Relaxed structures: Fe7NiB4

In Fe7NiB4 at 2.5 GPa, every Ni atom was replaced by Mn, Co or Pd. Each began in the structure of Fe7NiB4, and the atoms and the lattice relaxed at 2.5 GPa within its symmetry.

MnFe7B4 (Amm2), at 2.5 GPa, spin-polarized, relaxed in PBE:
{"group": "Amm2", "cell": {"a": 4.195, "b": 7.138, "c": 7.105}, "sites": [["B", "8f", 0.2536, 0.2497, 0.2498], ["Fe", "2a", 0, 0, 0.3345], ["Fe", "2a", 0, 0, 0.6696], ["Fe", "2b", 0.5, 0, 0.1628], ["Fe", "4d", 0, 0.1665, 0.9999], ["Fe", "4e", 0.5, 0.1655, 0.4997], ["Mn", "2b", 0.5, 0, 0.8346]]}

Fe7CoB4 (Amm2), at 2.5 GPa, spin-polarized, relaxed in PBE:
{"group": "Amm2", "cell": {"a": 4.205, "b": 7.094, "c": 7.125}, "sites": [["B", "8f", 0.2472, 0.2479, 0.7503], ["Co", "2b", 0.5, 0, 0.8324], ["Fe", "2a", 0, 0, 0.3337], ["Fe", "2a", 0, 0, 0.6647], ["Fe", "2b", 0.5, 0, 0.167], ["Fe", "4d", 0, 0.166, 0.0007], ["Fe", "4e", 0.5, 0.1665, 0.4999]]}

Fe7PdB4 (Amm2), at 2.5 GPa, spin-polarized, relaxed in PBE:
{"group": "Amm2", "cell": {"a": 4.305, "b": 7.196, "c": 7.244}, "sites": [["B", "8f", 0.2248, 0.2456, 0.2484], ["Fe", "2a", 0, 0, 0.3333], ["Fe", "2a", 0, 0, 0.6558], ["Fe", "2b", 0.5, 0, 0.1803], ["Fe", "4d", 0, 0.1677, 0.0016], ["Fe", "4e", 0.5, 0.167, 0.4992], ["Pd", "2b", 0.5, 0, 0.8355]]}
